Crystal record: SrFePb2S6 (I-42m)

This crystal was built from SrCaSn2O6 (I-42m; itself made from SrTiO3 by substitution) by replacing Sn by Pb, then replacing O by S, then replacing Ca by Fe.

VASP relaxed the cell in PBEsol, with PBE PAW potentials (S, Fe, Sr_sv, Pb_d), a 450 eV cutoff, Gaussian smearing of 0.1 eV. A copy was also relaxed with the machine-learned potential SevenNet-l3i5.

Computing times, on virtual CPUs of a shared server
Method | k-points | One run
PBEsol (VASP) | 6×6×6 | 3.5 min on 4 CPUs
SevenNet-l3i5 | n/a | under 1 s on 1 CPU
One run is the wall time to compute the 10-atom cell from scratch, at fixed geometry with those k-points, plus any analysis of its bands, orbitals and charges, which differs between methods.

A machine-learned potential finds that this structure, once disturbed, distorts and gains at least 318 meV per atom. The density of states is a broadened average over interpolated bands, and can be 20% or more from the value at the Fermi level itself. The formation energy's elemental references include the S8 molecule. Bulk SrFePb2S6 was computed with parallel spins. At its relaxed geometry under PBEsol, one antiparallel start ends about 55 meV per magnetic atom higher, and no other order was tried.

data_SrFePb2S6
_symmetry_space_group_name_H-M 'I-42m'
_symmetry_Int_Tables_number 121
_cell_length_a 6.921
_cell_length_b 6.921
_cell_length_c 10.653
_cell_angle_alpha 90
_cell_angle_beta 90
_cell_angle_gamma 90
loop_
_atom_site_label
_atom_site_fract_x
_atom_site_fract_y
_atom_site_fract_z
S1 0.1079 0.1079 0.7939
S2 0 0.5 0
Fe1 0 0 0
Sr1 0 0 0.5
Pb1 0 0.5 0.25

Property | Method and value
Formation energy (eV/atom) | PBEsol gives −0.253, SevenNet-l3i5 gives −0.234
Spin moment per atom (μB) | PBEsol gives 0.36
Volume per atom (Å³) | PBEsol gives 25.52, SevenNet-l3i5 gives 26.55
Density of states at E_F (states/eV per atom) | PBEsol gives 0.57

It has no band gap in PBEsol, and the states at the Fermi level are mainly Fe d and S p. In Quantum ESPRESSO, PBEsol converged to another spin state.

At 0 K, SevenNet-l3i5 finds it unstable, with imaginary vibration at the zone centre (down to 189i cm⁻¹).